Relaxed structures from a DFT study of Mg on Al's site in AlP (F-43m)

They can include metastable forms and reference structures, such as a clean host or a free molecule. Learned potentials proposed many of the starting structures, and made any amorphous part.

A periodic cell (Al26MgP27, charge -1), relaxed in r2SCAN:
54
Lattice="-8.2175 0 8.2175 0 8.2175 8.2175 -8.2175 8.2175 0" pbc="T T T"
Mg -8.214 8.214 0.003
P -4.108 4.114 4.108
P -6.849 6.851 4.101
P -9.591 9.594 4.101
Al -5.48 5.485 5.481
Al -8.219 8.219 5.47
Al -10.954 10.957 5.482
P -6.845 4.108 6.845
P -9.588 6.849 6.847
P -4.101 6.85 6.849
P -12.333 9.593 6.844
P -6.848 9.59 6.848
P -9.588 12.339 6.847
Al -8.217 5.469 8.219
Al -10.965 8.218 8.216
Al -5.469 8.219 8.22
Al -13.699 10.955 8.239
Al -8.218 10.966 8.218
Al -10.956 13.697 8.243
P -9.59 4.106 9.59
P -6.846 6.849 9.588
P -12.332 6.851 9.587
P -15.014 9.645 9.64
P -9.588 9.589 9.588
P -4.101 9.593 9.592
P -12.327 12.324 9.583
P -6.847 12.339 9.587
P -9.641 15.018 9.641
Al -10.952 5.485 10.955
Al -13.699 8.241 10.953
Al -8.216 8.218 10.966
Al -16.413 10.956 10.955
Al -10.961 10.957 10.964
Al -5.482 10.956 10.954
Al -13.692 13.687 10.96
Al -8.241 13.697 10.956
Al -10.957 16.412 10.958
P -9.586 6.851 12.334
P -12.325 9.581 12.327
P -6.844 9.591 12.334
P -15.069 12.325 12.326
P -9.581 12.324 12.329
P -12.326 15.067 12.327
Al -10.951 8.241 13.702
Al -13.689 10.957 13.691
Al -8.238 10.953 13.701
Al -16.41 13.698 13.696
Al -10.959 13.686 13.693
Al -13.694 16.412 13.695
P -9.637 9.642 15.017
P -15.012 15.017 15.011
P -12.323 12.323 15.071
Al -10.952 10.953 16.414
Al -13.695 13.698 16.411

A periodic cell (Al26MgP27, charge +1), relaxed in r2SCAN with forces of up to 0.15 eV/Å left:
54
Lattice="-8.2175 0 8.2175 0 8.2175 8.2175 -8.2175 8.2175 0" pbc="T T T"
Al -5.495 8.061 2.587
Al -5.44 2.751 2.759
Al -0.221 3.076 3.07
P -4.039 4.115 4.115
P -6.856 6.803 4.063
P -9.517 9.547 4.096
Al -2.917 8.253 5.378
Al -5.484 5.445 5.456
Al -10.941 5.471 5.472
Al -8.139 8.187 5.486
Al -13.575 8.322 5.483
Al -10.824 11.03 5.47
Al -5.498 10.957 5.5
P -6.864 4.059 6.804
P -9.531 6.822 6.823
P -4.157 6.831 6.836
P -12.122 9.621 6.797
P -6.842 9.597 6.872
P -9.547 12.408 6.93
Al -5.492 2.584 8.055
Mg -0.679 8.149 8.121
Al -8.149 5.476 8.195
Al -10.84 8.208 8.212
Al -5.472 8.218 8.23
Al -2.794 10.976 8.192
Al -2.908 5.381 8.26
Al -13.579 5.475 8.327
Al -8.179 10.982 8.257
P -14.913 8.876 8.875
P -9.538 4.096 9.547
P -12.131 6.8 9.615
P -6.85 6.865 9.599
P -9.554 9.615 9.611
P -4.098 9.595 9.598
P -12.519 12.192 9.58
P -6.809 12.353 9.619
P -9.822 14.86 9.722
Al -11.025 10.929 10.93
Al -10.839 5.468 11.022
Al -5.501 5.496 10.965
Al -2.786 8.195 10.98
Al -8.185 8.253 10.983
Al -8.264 13.65 10.965
P -12.52 9.582 12.188
P -9.645 12.296 12.292
P -9.558 6.927 12.398
P -6.81 9.612 12.352
P -12.351 15.062 12.362
P -15.072 12.511 12.513
Al -8.269 10.962 13.643
Al -8.216 5.723 13.933
P -9.846 9.735 14.833
P -12.355 12.37 15.06
P -14.775 15.406 15.413

A periodic cell (Al26MgP27, net moment 1 μB), relaxed in r2SCAN:
54
Lattice="-8.2175 0 8.2175 0 8.2175 8.2175 -8.2175 8.2175 0" pbc="T T T"
Al -2.747 0.017 2.738
Al -2.745 5.479 2.734
P -4.116 4.109 4.108
P -6.854 6.847 4.106
P -9.589 9.595 4.103
Al -5.491 0.017 5.478
Al -2.747 2.74 5.477
Al -10.96 5.484 5.482
Al -5.49 5.479 5.48
Al -8.223 8.219 5.471
P -6.858 4.104 6.847
P -4.119 6.847 6.843
P -6.857 9.59 6.846
P -9.598 12.327 6.844
P -9.592 6.855 6.85
P -12.339 9.593 6.851
Al -5.497 2.741 8.238
Al -8.226 5.475 8.217
Al -2.766 5.468 8.219
Al -10.97 8.219 8.219
Al -5.483 8.219 8.214
Mg -0.013 8.206 8.216
Al -8.227 10.961 8.216
P -9.595 4.104 9.586
P -12.336 6.847 9.587
P -6.86 6.854 9.584
P -15.027 9.621 9.634
P -9.597 9.591 9.587
P -4.116 9.594 9.581
P -12.344 12.32 9.59
P -6.856 12.327 9.587
P -9.671 14.972 9.661
Al -16.419 10.96 10.946
Al -5.491 5.484 10.954
Al -13.703 8.236 10.957
Al -8.23 8.219 10.96
Al -10.971 10.957 10.962
Al -5.487 10.959 10.956
Al -8.23 13.684 10.974
P -9.6 6.847 12.324
P -12.335 9.579 12.326
P -6.863 9.595 12.326
P -15.071 12.322 12.319
P -9.6 12.319 12.335
P -12.336 15.068 12.327
Al -8.223 5.471 13.677
Al -10.967 8.235 13.693
Al -13.699 10.958 13.69
Al -8.249 10.957 13.705
P -9.647 9.623 15.014
P -15.004 14.976 14.991
P -12.327 12.321 15.061
Al -10.957 10.959 16.412
Al -13.689 13.686 16.43

A periodic cell (Al63MgP64, charge -1), relaxed in r2SCAN:
128
Lattice="-10.9567 0 10.9567 0 10.9567 10.9567 -10.9567 10.9567 0" pbc="T T T"
Mg -10.956 10.953 0.001
P -4.109 4.111 4.109
P -6.849 6.851 4.108
P -9.587 9.587 4.103
P -12.33 12.33 4.104
Al -5.478 5.481 5.478
Al -8.223 8.224 5.475
Al -10.958 10.957 5.465
Al -13.692 13.693 5.475
P -6.848 4.111 6.847
P -9.587 6.847 6.845
P -4.108 6.851 6.849
P -12.326 9.589 6.846
P -6.845 9.588 6.845
P -15.068 12.328 6.845
P -9.59 12.325 6.846
P -12.327 15.07 6.845
Al -8.222 5.476 8.222
Al -10.958 8.215 8.214
Al -5.475 8.224 8.222
Al -13.699 10.956 8.214
Al -8.214 10.958 8.214
Al -16.438 13.693 8.221
Al -10.956 13.699 8.214
Al -13.691 16.44 8.222
P -9.585 4.106 9.585
P -12.325 6.846 9.589
P -6.845 6.847 9.587
P -15.067 9.589 9.587
P -9.586 9.587 9.586
P -4.103 9.586 9.587
P -17.81 12.33 9.584
P -12.327 12.328 9.586
P -6.846 12.325 9.59
P -15.068 15.07 9.586
P -9.589 15.069 9.589
P -12.328 17.812 9.586
Al -10.957 5.465 10.957
Al -13.699 8.215 10.955
Al -8.214 8.215 10.959
Al -16.448 10.957 10.955
Al -10.956 10.957 10.957
Al -5.465 10.957 10.958
Al -19.17 13.7 10.979
Al -13.699 13.699 10.958
Al -8.214 13.7 10.956
Al -16.436 16.435 10.964
Al -10.957 16.448 10.957
Al -13.7 19.17 10.982
P -12.328 4.106 12.329
P -15.068 6.847 12.326
P -9.588 6.847 12.325
P -17.81 9.587 12.326
P -12.327 9.587 12.327
P -6.846 9.589 12.326
P -15.067 12.325 12.324
P -9.586 12.328 12.327
P -4.104 12.329 12.33
P -17.794 15.077 12.326
P -12.325 15.068 12.325
P -6.845 15.07 12.327
P -15.078 17.792 12.327
P -9.586 17.812 12.327
P -20.482 12.39 12.388
P -12.39 20.483 12.389
Al -13.692 5.476 13.692
Al -16.439 8.224 13.691
Al -10.955 8.215 13.699
Al -19.171 10.98 13.698
Al -13.699 10.958 13.699
Al -8.214 10.956 13.7
Al -21.891 13.7 13.7
Al -16.438 13.696 13.697
Al -10.957 13.699 13.699
Al -5.475 13.693 13.692
Al -19.173 16.431 13.697
Al -13.698 16.436 13.698
Al -8.223 16.44 13.691
Al -16.433 19.171 13.698
Al -10.981 19.17 13.7
Al -13.701 21.89 13.701
P -12.326 6.847 15.069
P -15.069 9.588 15.069
P -9.587 9.589 15.068
P -17.793 12.327 15.076
P -12.324 12.325 15.068
P -6.845 12.328 15.068
P -20.544 15.077 15.077
P -15.065 15.063 15.065
P -9.587 15.07 15.068
P -17.805 17.803 15.066
P -12.327 17.793 15.078
P -15.078 20.543 15.078
Al -13.691 8.224 16.439
Al -16.435 10.965 16.435
Al -10.955 10.957 16.448
Al -19.173 13.696 16.432
Al -13.697 13.696 16.439
Al -8.222 13.693 16.438
Al -21.906 16.435 16.434
Al -16.435 16.432 16.435
Al -10.964 16.435 16.436
Al -19.172 19.171 16.437
Al -13.698 19.171 16.433
Al -16.435 21.907 16.435
P -12.327 9.586 17.81
P -15.076 12.326 17.794
P -9.584 12.329 17.81
P -17.805 15.063 17.805
P -12.325 15.076 17.794
P -20.543 17.792 17.792
P -15.065 17.803 17.805
P -17.792 20.543 17.793
Al -13.698 10.979 19.172
Al -16.431 13.696 19.174
Al -10.978 13.699 19.172
Al -19.172 16.436 19.172
Al -13.697 16.431 19.173
Al -21.889 19.17 19.17
Al -16.437 19.171 19.172
Al -19.169 21.89 19.17
P -12.387 12.389 20.483
P -15.076 15.076 20.544
P -17.792 17.792 20.543
P -20.48 20.482 20.48
Al -13.699 13.699 21.891
Al -16.434 16.434 21.906
Al -19.17 19.17 21.889

A periodic cell (Al63MgP64, net moment 1 μB), relaxed in r2SCAN:
128
Lattice="-10.9567 0 10.9567 0 10.9567 10.9567 -10.9567 10.9567 0" pbc="T T T"
Al -2.737 0.008 2.737
Al -5.479 8.217 2.738
P -4.107 4.106 4.107
P -6.848 6.844 4.108
P -9.583 9.583 4.109
P -12.319 12.329 4.106
Al -5.479 0.013 5.478
Al -2.735 2.738 5.475
Al -10.958 5.475 5.482
Al -5.479 5.476 5.477
Al -13.691 8.221 5.481
Al -8.218 8.216 5.478
Al -2.739 8.217 5.478
Al -10.952 10.955 5.472
Al -5.478 10.958 5.479
P -6.849 4.106 6.848
P -9.588 6.844 6.847
P -4.11 6.843 6.846
P -12.323 9.59 6.849
P -6.846 9.583 6.845
P -15.065 12.327 6.849
P -9.585 12.326 6.845
P -12.326 15.064 6.844
Al -8.22 0.007 8.218
Al -5.482 2.738 8.221
Al -13.695 5.48 8.218
Al -8.222 5.476 8.221
Al -2.741 5.473 8.215
Al -16.432 8.222 8.222
Al -10.955 8.216 8.217
Al -5.479 8.216 8.217
Al -13.695 10.957 8.218
Al -8.213 10.957 8.213
Al -10.955 13.697 8.214
P -9.588 4.104 9.587
P -12.324 6.849 9.589
P -6.848 6.844 9.586
P -15.064 9.59 9.59
P -9.586 9.589 9.585
P -4.11 9.583 9.582
P -17.808 12.329 9.594
P -12.326 12.329 9.587
P -6.846 12.326 9.585
P -15.07 15.064 9.587
P -9.585 15.065 9.585
P -12.33 17.796 9.583
Mg -10.957 0.004 10.956
Al -16.431 5.476 10.956
Al -10.957 5.472 10.957
Al -5.482 5.476 10.957
Al -13.696 8.216 10.958
Al -8.217 8.216 10.955
Al -2.755 8.202 10.959
Al -16.442 10.955 10.961
Al -10.957 10.958 10.956
Al -5.472 10.955 10.952
Al -19.174 13.705 10.981
Al -13.699 13.696 10.958
Al -8.214 13.696 10.955
Al -10.957 16.436 10.956
P -12.326 4.104 12.326
P -15.066 6.845 12.325
P -9.589 6.849 12.324
P -17.805 9.583 12.331
P -12.327 9.589 12.326
P -6.849 9.59 12.322
P -15.068 12.326 12.328
P -9.588 12.328 12.326
P -4.107 12.33 12.32
P -17.795 15.076 12.328
P -12.329 15.065 12.328
P -6.845 15.065 12.325
P -15.082 17.788 12.329
P -9.585 17.796 12.329
P -20.482 12.376 12.389
P -12.399 20.449 12.399
Al -13.692 5.476 13.691
Al -8.218 5.48 13.695
Al -10.958 8.216 13.696
Al -5.481 8.222 13.691
Al -19.165 10.976 13.706
Al -13.7 10.957 13.699
Al -8.219 10.957 13.694
Al -21.888 13.706 13.697
Al -16.44 13.696 13.699
Al -10.959 13.696 13.699
Al -5.476 13.695 13.691
Al -13.7 16.434 13.699
Al -8.217 16.43 13.697
Al -10.961 19.158 13.712
P -12.326 6.844 15.065
P -15.068 9.584 15.067
P -9.591 9.59 15.064
P -17.791 12.323 15.079
P -12.329 12.326 15.067
P -6.849 12.327 15.064
P -20.542 15.077 15.075
P -15.069 15.064 15.069
P -9.589 15.065 15.069
P -17.806 17.808 15.064
P -12.33 17.788 15.082
P -15.072 20.542 15.072
Al -10.956 5.476 16.431
Al -8.222 8.221 16.432
Al -10.962 10.955 16.441
Al -19.171 13.697 16.43
Al -13.699 13.696 16.44
Al -8.222 13.695 16.437
Al -16.435 16.441 16.435
P -12.332 9.583 17.804
P -15.079 12.323 17.791
P -9.594 12.33 17.806
P -17.801 15.064 17.802
P -12.329 15.076 17.795
P -20.54 17.788 17.787
P -15.064 17.808 17.806
P -17.798 20.542 17.798
Al -13.706 10.975 19.165
Al -16.43 13.696 19.171
Al -10.983 13.705 19.173
Al -19.171 16.435 19.171
Al -21.91 19.158 19.157
P -12.389 12.376 20.481
P -15.075 15.076 20.541
P -17.788 17.788 20.54
P -20.471 20.448 20.471
Al -13.697 13.705 21.889
Al -19.159 19.158 21.91

A periodic cell (Al26MgP27, charge -1), relaxed in HSE06:
54
Lattice="-8.2175 0 8.2175 0 8.2175 8.2175 -8.2175 8.2175 0" pbc="T T T"
Mg -8.214 8.214 0.003
P -4.108 4.114 4.108
P -6.849 6.851 4.101
P -9.591 9.594 4.101
Al -5.48 5.485 5.481
Al -8.219 8.219 5.47
Al -10.954 10.957 5.482
P -6.845 4.108 6.845
P -9.588 6.849 6.847
P -4.101 6.85 6.849
P -12.333 9.593 6.844
P -6.848 9.59 6.848
P -9.588 12.339 6.847
Al -8.217 5.469 8.219
Al -10.965 8.218 8.216
Al -5.469 8.219 8.22
Al -13.699 10.955 8.239
Al -8.218 10.966 8.218
Al -10.956 13.697 8.243
P -9.59 4.106 9.59
P -6.846 6.849 9.588
P -12.332 6.851 9.587
P -15.014 9.645 9.64
P -9.588 9.589 9.588
P -4.101 9.593 9.592
P -12.327 12.324 9.583
P -6.847 12.339 9.587
P -9.641 15.018 9.641
Al -10.952 5.485 10.955
Al -13.699 8.241 10.953
Al -8.216 8.218 10.966
Al -16.413 10.956 10.955
Al -10.961 10.957 10.964
Al -5.482 10.956 10.954
Al -13.692 13.687 10.96
Al -8.241 13.697 10.956
Al -10.957 16.412 10.958
P -9.586 6.851 12.334
P -12.325 9.581 12.327
P -6.844 9.591 12.334
P -15.069 12.325 12.326
P -9.581 12.324 12.329
P -12.326 15.067 12.327
Al -10.951 8.241 13.702
Al -13.689 10.957 13.691
Al -8.238 10.953 13.701
Al -16.41 13.698 13.696
Al -10.959 13.686 13.693
Al -13.694 16.412 13.695
P -9.637 9.642 15.017
P -15.012 15.017 15.011
P -12.323 12.323 15.071
Al -10.952 10.953 16.414
Al -13.695 13.698 16.411

A periodic cell (Al26MgP27, net moment 1 μB), relaxed in HSE06:
54
Lattice="-8.2175 0 8.2175 0 8.2175 8.2175 -8.2175 8.2175 0" pbc="T T T"
Mg -0.018 0.027 0.02
Al -5.452 5.457 0.027
Al -2.737 0.017 2.738
Al -5.475 2.742 2.739
Al -8.225 5.469 2.763
P -4.107 4.114 4.108
P -6.846 6.853 4.11
P -9.582 9.594 4.107
Al -5.474 0.057 5.476
Al -2.737 2.742 5.476
Al -10.955 5.484 5.494
Al -5.48 5.481 5.481
Al -0.024 5.458 5.453
Al -8.216 8.216 5.478
Al -5.479 10.955 5.481
P -6.848 4.114 6.849
P -4.109 6.852 6.846
P -9.586 6.857 6.855
P -12.325 9.607 6.861
P -6.85 9.59 6.851
P -9.592 12.329 6.852
Al -8.218 5.474 8.22
Al -2.761 5.469 8.226
Al -10.957 8.221 8.223
Al -5.476 8.216 8.217
Al -13.7 10.972 8.244
Al -8.218 10.957 8.22
P -9.586 4.106 9.587
P -12.325 6.856 9.595
P -6.854 6.858 9.587
P -15.002 9.633 9.636
P -9.594 9.6 9.595
P -4.108 9.594 9.583
P -12.335 12.335 9.597
P -6.852 12.329 9.593
P -9.649 14.978 9.65
Al -16.416 10.953 10.948
Al -10.952 5.478 10.954
Al -5.492 5.484 10.956
Al -13.693 8.238 10.966
Al -8.222 8.221 10.959
Al -10.967 10.965 10.97
P -9.593 6.856 12.325
P -12.329 9.59 12.332
P -6.86 9.606 12.325
P -15.066 12.323 12.323
P -9.595 12.335 12.337
P -12.332 15.067 12.333
Al -10.964 8.237 13.696
Al -8.242 10.971 13.703
P -9.635 9.633 15.002
P -14.964 14.951 14.966
P -12.322 12.323 15.068
Al -10.946 10.952 16.418

A periodic cell (Al26MgP27, charge +1), relaxed in HSE06:
54
Lattice="-8.2175 0 8.2175 0 8.2175 8.2175 -8.2175 8.2175 0" pbc="T T T"
Al -5.491 8.054 2.584
Al -5.444 2.751 2.759
Al -0.218 3.085 3.076
P -4.045 4.115 4.117
P -6.856 6.809 4.062
P -9.52 9.544 4.085
Al -2.922 8.256 5.372
Al -10.939 5.472 5.473
Al -5.486 5.451 5.457
Al -8.138 8.193 5.486
Al -13.572 8.319 5.482
Al -5.497 10.948 5.495
Al -10.813 11.037 5.464
P -6.857 4.06 6.808
P -9.528 6.824 6.825
P -4.148 6.83 6.835
P -12.114 9.628 6.785
P -6.844 9.6 6.876
P -9.542 12.422 6.929
Al -5.493 2.571 8.049
Mg -0.679 8.161 8.138
Al -8.145 5.475 8.198
Al -10.847 8.207 8.21
Al -5.473 8.212 8.224
Al -2.803 10.975 8.187
Al -2.914 5.375 8.265
Al -13.577 5.473 8.324
Al -8.185 10.984 8.255
P -14.922 8.876 8.888
P -9.539 4.09 9.542
P -12.126 6.79 9.62
P -6.853 6.869 9.601
P -9.558 9.611 9.609
P -4.107 9.593 9.593
P -12.528 12.18 9.576
P -6.811 12.352 9.615
P -9.823 14.856 9.724
Al -11.023 10.933 10.926
Al -10.832 5.461 11.028
Al -5.505 5.49 10.958
Al -2.797 8.19 10.978
Al -8.187 8.254 10.986
Al -8.261 13.648 10.967
P -12.518 9.583 12.174
P -9.643 12.296 12.293
P -9.557 6.928 12.405
P -6.81 9.611 12.354
P -12.357 15.052 12.36
P -15.068 12.52 12.527
Al -8.265 10.964 13.646
Al -8.209 5.737 13.942
P -9.845 9.734 14.831
P -12.359 12.367 15.051
P -14.762 15.421 15.427

A periodic cell (Al26MgP27, charge -1), relaxed in DD-RSH-CAM:
54
Lattice="-8.2175 0 8.2175 0 8.2175 8.2175 -8.2175 8.2175 0" pbc="T T T"
Mg -8.214 8.214 0.003
P -4.108 4.114 4.108
P -6.849 6.851 4.101
P -9.591 9.594 4.101
Al -5.48 5.485 5.481
Al -8.219 8.219 5.47
Al -10.954 10.957 5.482
P -6.845 4.108 6.845
P -9.588 6.849 6.847
P -4.101 6.85 6.849
P -12.333 9.593 6.844
P -6.848 9.59 6.848
P -9.588 12.339 6.847
Al -8.217 5.469 8.219
Al -10.965 8.218 8.216
Al -5.469 8.219 8.22
Al -13.699 10.955 8.239
Al -8.218 10.966 8.218
Al -10.956 13.697 8.243
P -9.59 4.106 9.59
P -6.846 6.849 9.588
P -12.332 6.851 9.587
P -15.014 9.645 9.64
P -9.588 9.589 9.588
P -4.101 9.593 9.592
P -12.327 12.324 9.583
P -6.847 12.339 9.587
P -9.641 15.018 9.641
Al -10.952 5.485 10.955
Al -13.699 8.241 10.953
Al -8.216 8.218 10.966
Al -16.413 10.956 10.955
Al -10.961 10.957 10.964
Al -5.482 10.956 10.954
Al -13.692 13.687 10.96
Al -8.241 13.697 10.956
Al -10.957 16.412 10.958
P -9.586 6.851 12.334
P -12.325 9.581 12.327
P -6.844 9.591 12.334
P -15.069 12.325 12.326
P -9.581 12.324 12.329
P -12.326 15.067 12.327
Al -10.951 8.241 13.702
Al -13.689 10.957 13.691
Al -8.238 10.953 13.701
Al -16.41 13.698 13.696
Al -10.959 13.686 13.693
Al -13.694 16.412 13.695
P -9.637 9.642 15.017
P -15.012 15.017 15.011
P -12.323 12.323 15.071
Al -10.952 10.953 16.414
Al -13.695 13.698 16.411

A periodic cell (Al26MgP27, net moment 1 μB), relaxed in DD-RSH-CAM:
54
Lattice="-8.2175 0 8.2175 0 8.2175 8.2175 -8.2175 8.2175 0" pbc="T T T"
Mg -0.018 0.026 0.02
Al -5.452 5.457 0.027
Al -2.737 0.018 2.738
Al -5.475 2.741 2.739
Al -8.225 5.469 2.763
P -4.107 4.114 4.108
P -6.846 6.853 4.11
P -9.582 9.594 4.107
Al -5.474 0.057 5.476
Al -2.737 2.741 5.476
Al -10.955 5.484 5.494
Al -5.48 5.481 5.481
Al -0.024 5.458 5.454
Al -8.216 8.216 5.478
Al -5.479 10.955 5.481
P -6.848 4.114 6.849
P -4.109 6.853 6.846
P -9.586 6.858 6.855
P -12.324 9.607 6.861
P -6.85 9.59 6.851
P -9.593 12.329 6.853
Al -8.218 5.474 8.22
Al -2.761 5.469 8.226
Al -10.957 8.221 8.223
Al -5.476 8.216 8.217
Al -13.7 10.972 8.244
Al -8.218 10.957 8.22
P -9.586 4.106 9.587
P -12.325 6.857 9.595
P -6.854 6.858 9.586
P -15.003 9.631 9.634
P -9.594 9.601 9.595
P -4.107 9.595 9.582
P -12.335 12.335 9.596
P -6.852 12.329 9.593
P -9.648 14.979 9.649
Al -16.416 10.953 10.948
Al -10.952 5.478 10.954
Al -5.491 5.485 10.957
Al -13.694 8.238 10.966
Al -8.222 8.221 10.959
Al -10.967 10.965 10.97
P -9.594 6.857 12.325
P -12.329 9.59 12.332
P -6.86 9.607 12.325
P -15.066 12.323 12.323
P -9.595 12.335 12.337
P -12.332 15.067 12.333
Al -10.964 8.237 13.696
Al -8.242 10.971 13.703
P -9.633 9.631 15.003
P -14.964 14.951 14.966
P -12.322 12.323 15.068
Al -10.946 10.952 16.418

A periodic cell (Al26MgP27, charge +1), relaxed in DD-RSH-CAM:
54
Lattice="-8.2175 0 8.2175 0 8.2175 8.2175 -8.2175 8.2175 0" pbc="T T T"
Al -5.493 8.056 2.583
Al -5.444 2.751 2.759
Al -0.215 3.084 3.075
P -4.045 4.115 4.117
P -6.857 6.809 4.062
P -9.52 9.543 4.085
Al -2.923 8.256 5.372
Al -10.94 5.472 5.473
Al -5.486 5.45 5.457
Al -8.138 8.193 5.486
Al -13.571 8.319 5.483
Al -5.498 10.948 5.495
Al -10.812 11.037 5.464
P -6.857 4.06 6.809
P -9.528 6.824 6.825
P -4.148 6.83 6.835
P -12.114 9.628 6.786
P -6.844 9.601 6.876
P -9.542 12.423 6.93
Al -5.494 2.569 8.051
Mg -0.679 8.16 8.137
Al -8.145 5.475 8.198
Al -10.847 8.206 8.21
Al -5.473 8.212 8.224
Al -2.802 10.974 8.187
Al -2.915 5.375 8.265
Al -13.577 5.473 8.324
Al -8.185 10.984 8.255
P -14.927 8.877 8.889
P -9.539 4.09 9.541
P -12.127 6.791 9.62
P -6.853 6.87 9.601
P -9.558 9.611 9.609
P -4.107 9.593 9.593
P -12.528 12.179 9.576
P -6.811 12.352 9.615
P -9.823 14.856 9.723
Al -11.022 10.933 10.926
Al -10.832 5.461 11.027
Al -5.505 5.49 10.958
Al -2.797 8.19 10.977
Al -8.187 8.253 10.986
Al -8.26 13.648 10.967
P -12.517 9.583 12.174
P -9.643 12.296 12.293
P -9.557 6.928 12.405
P -6.81 9.611 12.354
P -12.356 15.052 12.359
P -15.067 12.521 12.528
Al -8.264 10.964 13.646
Al -8.209 5.739 13.943
P -9.845 9.733 14.83
P -12.358 12.367 15.051
P -14.76 15.422 15.428
